Relaxed structures: Y2ScAlN4

One point defect at a time was put into Y2ScAlN4: N vacancy (site 1 of 8); Sc vacancy (site 2 of 2); Y vacancy (site 3 of 4). The perfect cell has 48 atoms. Its lattice was held, and the atoms relaxed.

Y2ScAlN4 (R3m), relaxed in PBE:
{"group": "R3m", "cell": {"a": 3.279, "c": 63.695}, "sites": [["Al", "3a", 0, 0, 0.1277], ["Al", "3a", 0, 0, 0.8699], ["N", "3a", 0, 0, 0.0697], ["N", "3a", 0, 0, 0.1854], ["N", "3a", 0, 0, 0.3117], ["N", "3a", 0, 0, 0.4433], ["N", "3a", 0, 0, 0.554], ["N", "3a", 0, 0, 0.6907], ["N", "3a", 0, 0, 0.812], ["N", "3a", 0, 0, 0.9327], ["Sc", "3a", 0, 0, 0.4988], ["Sc", "3a", 0, 0, 0.7568], ["Y", "3a", 0, 0, 0.0013], ["Y", "3a", 0, 0, 0.2433], ["Y", "3a", 0, 0, 0.3803], ["Y", "3a", 0, 0, 0.6223]]}

A neutral N vacancy (site 1 of 8) in Y2ScAlN4 (R3m), 48-atom cell, relaxed in PBE:
47
Lattice="-4.9187 -2.8398 0 0 5.6797 0 1.6396 -0.9466 -21.2317" pbc="T T T"
N 0 0 -19.85
N -1.64 2.84 -19.85
Y -3.279 -1.941 -18.36
Y -1.598 0.971 -18.36
Y -0.042 3.81 -18.359
N -1.631 -0.951 -16.953
N -3.279 1.902 -16.954
N -0.008 1.889 -16.954
Y -3.279 0 -15.486
Y 0 0 -15.461
Y -1.64 2.84 -15.461
N -3.279 -1.888 -14.055
N -1.644 0.944 -14.055
N 0.005 3.783 -14.055
Al -1.646 -0.943 -12.926
Al -3.279 1.885 -12.927
Al 0.007 1.898 -12.927
N -3.279 0 -11.819
N 0 0 -11.819
N -1.639 2.84 -11.819
Sc -3.279 -1.895 -10.527
Sc -1.638 0.948 -10.527
Sc -0.002 3.787 -10.525
N -1.64 -0.946 -9.266
N -3.279 1.893 -9.266
N 0 1.893 -9.266
Al -3.278 -0.001 -8.129
Al 0 0.001 -8.128
Al -1.641 2.839 -8.128
N -3.28 -1.893 -7.022
N -1.64 0.947 -7.022
N -0.001 3.787 -7.022
Sc -1.638 -0.948 -5.737
Sc -3.28 1.892 -5.737
Sc 0 1.895 -5.737
N -3.282 0.002 -4.453
N 0 -0.002 -4.453
N -1.638 2.841 -4.453
Y -3.279 -1.893 -3.018
Y -1.64 0.947 -3.018
Y 0 3.787 -3
N -1.648 -0.942 -1.525
N -3.27 1.898 -1.525
N 0 1.883 -1.525
Y -3.238 -0.023 -0.132
Y 0 0.047 -0.133
Y -1.681 2.816 -0.133

A neutral Sc vacancy (site 2 of 2) in Y2ScAlN4 (R3m), 48-atom cell, spin-polarized, relaxed in PBE:
47
Lattice="-4.9187 -2.8398 0 0 5.6797 0 1.6396 -0.9466 -21.2317" pbc="T T T"
N -3.28 0 -19.858
N -0.001 0 -19.858
N -1.64 2.84 -19.858
Y -3.28 -1.893 -18.403
Y -1.64 0.947 -18.407
Y 0 3.787 -18.403
N -1.64 -0.947 -16.943
N -3.279 1.893 -16.944
N 0 1.893 -16.943
Y -3.279 0.001 -15.474
Y 0.001 0 -15.473
Y -1.64 2.84 -15.474
N -3.279 -1.891 -14.048
N -1.638 0.946 -14.048
N -0.001 3.785 -14.048
Al -1.639 -0.946 -12.91
Al -3.277 1.892 -12.898
Al 0 1.893 -12.91
N -3.278 0.006 -11.815
N 0.005 -0.003 -11.814
N -1.645 2.836 -11.815
Sc -3.279 -1.87 -10.473
Sc -1.617 0.934 -10.468
Sc -0.02 3.775 -10.473
N -1.64 -0.95 -9.367
N 0.002 1.895 -9.367
N -3.279 1.893 -9.184
Al 0.117 -0.068 -7.996
Al -3.283 0.125 -8.002
Al -1.75 2.781 -8.002
N -3.279 -1.748 -7.16
N -1.512 0.873 -7.165
N -0.125 3.714 -7.16
Sc -1.64 -0.948 -5.729
Sc 0.001 1.894 -5.729
N -3.28 -0.166 -4.409
N -0.145 0.084 -4.409
N -1.496 2.923 -4.409
Y -3.28 -1.932 -3.067
Y -1.674 0.967 -3.067
Y 0.033 3.807 -3.067
N -1.641 -0.946 -1.53
N -3.28 1.894 -1.539
N -0.001 1.894 -1.53
Y -3.28 -0.009 -0.11
Y -0.009 0.005 -0.11
Y -1.632 2.845 -0.11
